Relaxed structures: BeTe

In BeTe, every Be atom was replaced by Fe, Zn or Pt. Each began in the structure of BeTe, and the atoms and the lattice relaxed within its symmetry.

BeTe (P63/mmc), unstable to distortion according to a learned potential, relaxed in AM05 (VASP):
{"group": "P6_3/mmc", "cell": {"a": 3.806, "c": 5.96}, "sites": [["Be", "2a", 0, 0, 0], ["Te", "2c", "1/3", "2/3", 0.25]]}

BeTe (P63/mmc), unstable to distortion according to a learned potential, relaxed in rSCAN (VASP):
{"group": "P6_3/mmc", "cell": {"a": 3.855, "c": 6.036}, "sites": [["Be", "2a", 0, 0, 0], ["Te", "2c", "1/3", "2/3", 0.25]]}

ZnTe (P63/mmc), unstable to distortion according to a learned potential, relaxed in r2SCAN (VASP):
{"group": "P6_3/mmc", "cell": {"a": 4.056, "c": 6.653}, "sites": [["Te", "2c", "1/3", "2/3", 0.25], ["Zn", "2a", 0, 0, 0]]}

ZnTe (P63/mmc), unstable to distortion according to a learned potential, relaxed in AM05 (VASP):
{"group": "P6_3/mmc", "cell": {"a": 4.006, "c": 6.592}, "sites": [["Te", "2c", "1/3", "2/3", 0.25], ["Zn", "2a", 0, 0, 0]]}

ZnTe (P63/mmc), unstable to distortion according to a learned potential, relaxed in rSCAN (VASP):
{"group": "P6_3/mmc", "cell": {"a": 4.057, "c": 6.652}, "sites": [["Te", "2c", "1/3", "2/3", 0.25], ["Zn", "2a", 0, 0, 0]]}

PtTe (P63/mmc), relaxed in AM05 (VASP):
{"group": "P6_3/mmc", "cell": {"a": 4.218, "c": 5.524}, "sites": [["Pt", "2a", 0, 0, 0], ["Te", "2c", "1/3", "2/3", 0.25]]}

PtTe (P63/mmc), relaxed in rSCAN (VASP):
{"group": "P6_3/mmc", "cell": {"a": 4.243, "c": 5.625}, "sites": [["Pt", "2a", 0, 0, 0], ["Te", "2c", "1/3", "2/3", 0.25]]}
